Relaxed structures: Ga2Se3

Superlattices of Ga2Se3 and Al2Se3 were built with (001) interfaces. Each has n planes of Ga and then n of Al, and n was varied. Each stands free: its atoms and lattice relaxed, so the two kinds of layer share one in-plane lattice. The two pure crystals are given unstrained, in the same structure.

Ga2Se3 (Imm2), relaxed in HSE06:
{"group": "Imm2", "cell": {"a": 3.865, "b": 11.697, "c": 5.665}, "sites": [["Ga", "4d", 0, 0.1603, 0.9995], ["Se", "2a", 0, 0, 0.247], ["Se", "4d", 0, 0.3378, 0.2295]]}

Ga2Se3 (Imm2), relaxed in PBEsol:
{"group": "Imm2", "cell": {"a": 3.828, "b": 11.52, "c": 5.539}, "sites": [["Ga", "4d", 0, 0.1602, 0.9992], ["Se", "2a", 0, 0, 0.7385], ["Se", "4d", 0, 0.3439, 0.7791]]}

Ga2Se3 (Imm2), relaxed in r2SCAN+D4:
{"group": "Imm2", "cell": {"a": 3.836, "b": 11.573, "c": 5.571}, "sites": [["Ga", "4d", 0, 0.16, 0], ["Se", "2a", 0, 0, 0.2549], ["Se", "4d", 0, 0.3407, 0.225]]}

AlGaSe3 (Pmm2), 1 + 1 superlattice, relaxed in PBEsol:
{"group": "Pmm2", "cell": {"a": 3.825, "b": 11.543, "c": 5.552}, "sites": [["Al", "2g", 0, 0.1596, 0.9992], ["Ga", "2h", 0.5, 0.3402, 0.5009], ["Se", "1a", 0, 0, 0.7439], ["Se", "1d", 0.5, 0.5, 0.2412], ["Se", "2g", 0, 0.3417, 0.7794], ["Se", "2h", 0.5, 0.1585, 0.2732]]}

AlGaSe3 (Pmm2), 1 + 1 superlattice, relaxed in r2SCAN:
{"group": "Pmm2", "cell": {"a": 3.855, "b": 11.664, "c": 5.636}, "sites": [["Al", "2g", 0, 0.1598, 0.0004], ["Ga", "2h", 0.5, 0.3401, 0.5018], ["Se", "1a", 0, 0, 0.7564], ["Se", "1d", 0.5, 0.5, 0.2523], ["Se", "2g", 0, 0.3368, 0.7726], ["Se", "2h", 0.5, 0.1633, 0.266]]}

AlGaSe3 (Pmm2), 1 + 1 superlattice, relaxed in r2SCAN+D4:
{"group": "Pmm2", "cell": {"a": 3.837, "b": 11.59, "c": 5.579}, "sites": [["Al", "2g", 0, 0.1595, 0.0002], ["Ga", "2h", 0.5, 0.3403, 0.5016], ["Se", "1a", 0, 0, 0.7512], ["Se", "1d", 0.5, 0.5, 0.2474], ["Se", "2g", 0, 0.3385, 0.7754], ["Se", "2h", 0.5, 0.1616, 0.2687]]}

AlGaSe3 (Pmm2), 2 + 2 superlattice, relaxed in HSE06:
{"group": "Pmm2", "cell": {"a": 3.859, "b": 11.694, "c": 11.333}, "sites": [["Al", "2g", 0, 0.16, 0.0006], ["Al", "2h", 0.5, 0.3396, 0.7505], ["Ga", "2g", 0, 0.1601, 0.5007], ["Ga", "2h", 0.5, 0.3403, 0.2508], ["Se", "1a", 0, 0, 0.377], ["Se", "1a", 0, 0, 0.8801], ["Se", "1d", 0.5, 0.5, 0.1265], ["Se", "1d", 0.5, 0.5, 0.6304], ["Se", "2g", 0, 0.3338, 0.8825], ["Se", "2g", 0, 0.3377, 0.3853], ["Se", "2h", 0.5, 0.1641, 0.6355], ["Se", "2h", 0.5, 0.1644, 0.1323]]}

AlGaSe3 (Pmm2), 2 + 2 superlattice, relaxed in PBEsol:
{"group": "Pmm2", "cell": {"a": 3.826, "b": 11.544, "c": 11.103}, "sites": [["Al", "2g", 0, 0.1596, 0.0002], ["Al", "2h", 0.5, 0.3399, 0.7495], ["Ga", "2g", 0, 0.1599, 0.4998], ["Ga", "2h", 0.5, 0.3408, 0.2505], ["Se", "1a", 0, 0, 0.37], ["Se", "1a", 0, 0, 0.8727], ["Se", "1d", 0.5, 0.5, 0.12], ["Se", "1d", 0.5, 0.5, 0.6225], ["Se", "2g", 0, 0.3398, 0.8868], ["Se", "2g", 0, 0.3432, 0.3894], ["Se", "2h", 0.5, 0.1582, 0.6392], ["Se", "2h", 0.5, 0.1588, 0.1371]]}

AlGaSe3 (Pmm2), 2 + 2 superlattice, relaxed in r2SCAN:
{"group": "Pmm2", "cell": {"a": 3.856, "b": 11.664, "c": 11.273}, "sites": [["Al", "2g", 0, 0.16, 0.0008], ["Al", "2h", 0.5, 0.3397, 0.75], ["Ga", "2g", 0, 0.1598, 0.5003], ["Ga", "2h", 0.5, 0.3406, 0.251], ["Se", "1a", 0, 0, 0.3754], ["Se", "1a", 0, 0, 0.8792], ["Se", "1d", 0.5, 0.5, 0.1255], ["Se", "1d", 0.5, 0.5, 0.6288], ["Se", "2g", 0, 0.3348, 0.883], ["Se", "2g", 0, 0.3387, 0.3862], ["Se", "2h", 0.5, 0.1629, 0.6359], ["Se", "2h", 0.5, 0.1636, 0.1334]]}

AlGaSe3 (Pmm2), 2 + 2 superlattice, relaxed in r2SCAN+D4:
{"group": "Pmm2", "cell": {"a": 3.837, "b": 11.59, "c": 11.158}, "sites": [["Al", "2g", 0, 0.1597, 0.0008], ["Al", "2h", 0.5, 0.3399, 0.75], ["Ga", "2g", 0, 0.1596, 0.5001], ["Ga", "2h", 0.5, 0.3409, 0.2509], ["Se", "1a", 0, 0, 0.3729], ["Se", "1a", 0, 0, 0.8766], ["Se", "1d", 0.5, 0.5, 0.123], ["Se", "1d", 0.5, 0.5, 0.6263], ["Se", "2g", 0, 0.3365, 0.8844], ["Se", "2g", 0, 0.3404, 0.3876], ["Se", "2h", 0.5, 0.1612, 0.6372], ["Se", "2h", 0.5, 0.1619, 0.1349]]}

Al2Se3 (Imm2), relaxed in HSE06:
{"group": "Imm2", "cell": {"a": 3.85, "b": 11.674, "c": 5.672}, "sites": [["Al", "4d", 0, 0.1599, 0.9981], ["Se", "2a", 0, 0, 0.2394], ["Se", "4d", 0, 0.334, 0.2347]]}

Al2Se3 (Imm2), relaxed in r2SCAN+D4:
{"group": "Imm2", "cell": {"a": 3.835, "b": 11.588, "c": 5.592}, "sites": [["Al", "4d", 0, 0.1595, 0.9983], ["Se", "2a", 0, 0, 0.2466], ["Se", "4d", 0, 0.3364, 0.2308]]}
